Relaxed structures: PtSTe

The S and Te atoms of PtSTe were arranged in different patterns on the sites that they share. All patterns used one cell of 12 atoms with 8 of these sites, and the atoms and the lattice relaxed.

PtSTe (P21/m), relaxed in PBE+D3(BJ):
{"group": "P2_1/m", "cell": {"a": 4.933, "b": 3.842, "c": 6.605, "beta": 91.74}, "sites": [["Pt", "2e", 0.0089, 0.25, 0.7334], ["S", "2e", 0.2489, 0.75, 0.5857], ["Te", "2e", 0.2717, 0.25, 0.0948]]}

PtSTe (P2/m), Pm order with 67% unlike pairs, relaxed in PBE+D3(BJ):
{"group": "P2/m", "cell": {"a": 5.14, "b": 3.775, "c": 6.571, "beta": 94.47}, "sites": [["Pt", "1e", 0.5, 0.5, 0], ["Pt", "1g", 0.5, 0, 0.5], ["S", "2n", 0.3018, 0.5, 0.3171], ["Te", "2m", 0.1881, 0, 0.8251]]}

PtSTe (Cm), relaxed in PBE+D3(BJ):
{"group": "Cm", "cell": {"a": 10.156, "b": 7.617, "c": 8.289, "beta": 127.33}, "sites": [["Pt", "2a", 0.4951, 0, 0.7623], ["Pt", "2a", 0.4983, 0.5, 0.7571], ["Pt", "4b", 0.244, 0.2499, 0.241], ["S", "2a", 0.2269, 0.5, 0.4127], ["S", "2a", 0.2679, 0, 0.0807], ["S", "4b", 0.4592, 0.2494, 0.9192], ["Te", "2a", 0.1885, 0, 0.4194], ["Te", "2a", 0.3133, 0.5, 0.0756], ["Te", "4b", 0.0517, 0.2557, 0.5859]]}

PtSTe (Cm), Pm order with 50% unlike pairs, relaxed in PBE+D3(BJ):
{"group": "Cm", "cell": {"a": 6.648, "b": 3.839, "c": 4.74, "beta": 90.02}, "sites": [["Pt", "2a", 0, 0.5, 0.9812], ["S", "2a", 0.3332, 0.5, 0.7373], ["Te", "2a", 0.1667, 0, 0.2816]]}
